Relaxed structures: InTaO4

In InTaO4, every In atom was replaced by Sc or Au. Each began in the structure of InTaO4, and the atoms and the lattice relaxed within its symmetry.

ScTaO4 (P2/c), held on the lattice of InTaO4, relaxed in PBE (VASP):
{"group": "P2/c", "cell": {"a": 4.887, "b": 5.881, "c": 5.226, "beta": 91.35}, "sites": [["O", "4g", 0.2135, 0.1116, 0.9327], ["O", "4g", 0.2653, 0.3758, 0.4026], ["Sc", "2f", 0.5, 0.3272, 0.75], ["Ta", "2e", 0, 0.1727, 0.25]]}
